Relaxed structures: ZnCO3

In ZnCO3, every C atom was replaced by Si or Ge. Each began in the structure of ZnCO3, and the atoms and the lattice relaxed within its symmetry.

ZnCO3 (R-3c), relaxed in LDA (SIESTA):
{"group": "R-3c", "cell": {"a": 4.615, "c": 14.47}, "sites": [["C", "6a", 0, 0, 0.25], ["O", "18e", 0, 0.2797, 0.25], ["Zn", "6b", 0, 0, 0]]}

ZnSiO3 (R-3c), relaxed in r2SCAN (VASP):
{"group": "R-3c", "cell": {"a": 5.022, "c": 14.669}, "sites": [["O", "18e", 0, 0.3151, 0.75], ["Si", "6a", 0, 0, 0.25], ["Zn", "6b", 0, 0, 0]]}

ZnSiO3 (R-3c), relaxed in LDA (SIESTA):
{"group": "R-3c", "cell": {"a": 4.972, "c": 14.105}, "sites": [["O", "18e", 0, 0.3191, 0.25], ["Si", "6a", 0, 0, 0.25], ["Zn", "6b", 0, 0, 0]]}

ZnGeO3 (R-3c), unstable to distortion according to a learned potential, relaxed in r2SCAN (VASP):
{"group": "R-3c", "cell": {"a": 5.164, "c": 14.406}, "sites": [["Ge", "6a", 0, 0, 0.25], ["O", "18e", 0, 0.3326, 0.25], ["Zn", "6b", 0, 0, 0]]}

ZnGeO3 (R-3c), unstable to distortion according to a learned potential, relaxed in PBEsol (VASP):
{"group": "R-3c", "cell": {"a": 5.167, "c": 14.281}, "sites": [["Ge", "6a", 0, 0, 0.25], ["O", "18e", 0, 0.3337, 0.75], ["Zn", "6b", 0, 0, 0]]}

ZnGeO3 (R-3c), unstable to distortion according to a learned potential, relaxed in LDA (SIESTA):
{"group": "R-3c", "cell": {"a": 5.131, "c": 13.785}, "sites": [["Ge", "6a", 0, 0, 0.25], ["O", "18e", 0, 0.3373, 0.25], ["Zn", "6b", 0, 0, 0]]}
